KTlS2 (P-6m2)

KTlS2 was modelled from RbTlS2 (P-6m2) by replacing Rb by K.

We optimised the atoms and lattice with plane-wave HSE06 in VASP, keeping the symmetry. For comparison we relaxed it with r2SCAN (VASP).

Computing times, on virtual CPUs of a shared Intel Xeon server
Method | k-points | One run
HSE06 (VASP) | 5×5×4 | not given
r2SCAN (VASP) | 7×7×5 | not given
SCAN (GPAW) | 7×7×5 | 74 s on 2 CPUs
SCAN+rVV10 (VASP) | 7×7×5 | not given
TPSSh (VASP) | 4×4×3 | not given
RPA@r2SCAN (VASP) | n/a | not given
One run is the wall time to compute the 4-atom cell from scratch, at fixed geometry with those k-points, plus any analysis of its bands, orbitals and charges, which differs between methods. Semilocal runs correct the energies, forces and stresses of HSE06 (VASP) and TPSSh (VASP) for a coarse k-mesh, and a single run's time leaves them out. The RPA's time for a cell covers about twenty starts of its program, on the primitive cell and several k-meshes, which count as one run.

Spin-orbit coupling is left out of the gap, though the crystal holds Tl. The formation energy's elemental references include the S8 molecule. A mobility here is the drift mobility that phonons alone allow, with no impurities, defects or alloy disorder; a Hall mobility can be 0.6 to 2 times that. It is from the Boltzmann equation at its own method's geometry, with bands fitted to a separate HSE06 run and spin–orbit coupling added. The phonons and couplings are PBEsol's, as the program for them takes no meta-GGA. The phonons are adjusted to match the speeds of sound and zone-centre vibrations of that method, and PBEsol's permittivity is lowered by a rule tuned to measured ones. In tests with r2SCAN the mobility was 0.7 to 1.2 times the highest measured one for the purest crystals (Si, Ge, GaAs and InP). Across 33 crystals this ratio was typically 1.3, as it was with PBEsol, and between 0.8 and 5 in four cases out of five. A change of under about 10% can be numerical.

{"space_group": "P-6m2 (No. 187)", "abc_angstrom": [5.086, 5.086, 5.543], "angles": [90, 90, 120], "sites": [["S", "2i", 0.6667, 0.3333, 0.3111], ["K", "1a", 0, 0, 0], ["Tl", "1d", 0.3333, 0.6667, 0.5]]}

Property | HSE06 | r2SCAN
Band gap (eV) | 2.16 | 1.59
Formation energy (eV/atom) | −0.629 | −0.712
Volume per atom (Å³) | 31.05 | 30.38
Electron mobility at 300 K (mean over directions), in cm²/(V s) | n/a | 54.5

In HSE06 the gap is indirect; the valence edge is mainly S p. PBEsol+D3(BJ) in the program GPAW disagrees on the volume per atom, giving 26.94 Å³. All-electron LDA (VWN) in the program FLEUR disagrees on the band gap, giving 1.04 eV.

At 0 K, PBEsol in the program Quantum ESPRESSO finds no imaginary vibration at the zone centre. The RPA's numerical error is about 5 meV per atom in a crystal with a clear gap and 15 in one without, or at times three times that, so it doesn't resolve smaller differences. In RPA@r2SCAN (VASP), at the HSE06 geometry, this crystal's formation energy from the elements is −0.771 eV/atom.